Relaxed structures: CoCu

Shear strain was applied to CoCu between [001] and [010]. The strain is the decrease of the right angle between them, in hundredths of a radian. Indices refer to the conventional cell of the ordered crystal (C2/m). On the hexagonal axes of the simpler crystal in which Co and Cu aren't told apart, [001] is of the type <10-10> and [010] is of the type <11-20>. Only the atoms relaxed in the strained cells.

CoCu (C2/m), +1.12% shear strain between [001] and [010], spin-polarized, relaxed in PBE (VASP):
{"group": "P-1", "cell": {"a": 2.519, "b": 4.423, "c": 4.706, "alpha": 113.87, "beta": 105.25, "gamma": 90.64}, "sites": [["Co", "2i", 0.3699, 0.0455, 0.7437], ["Cu", "2i", 0.1254, 0.4505, 0.2468]]}

CoCu (C2/m), +2.25% shear strain between [001] and [010], spin-polarized, relaxed in PBE (VASP):
{"group": "P-1", "cell": {"a": 2.519, "b": 4.423, "c": 4.7, "alpha": 113.71, "beta": 105.0, "gamma": 91.29}, "sites": [["Co", "2i", 0.3679, 0.0454, 0.7437], ["Cu", "2i", 0.1275, 0.4506, 0.2468]]}

CoCu (C2/m), +3.38% shear strain between [001] and [010], spin-polarized, relaxed in PBE (VASP):
{"group": "P-1", "cell": {"a": 2.519, "b": 4.424, "c": 4.694, "alpha": 113.55, "beta": 104.75, "gamma": 91.94}, "sites": [["Co", "2i", 0.3659, 0.0451, 0.7438], ["Cu", "2i", 0.1297, 0.4509, 0.2469]]}
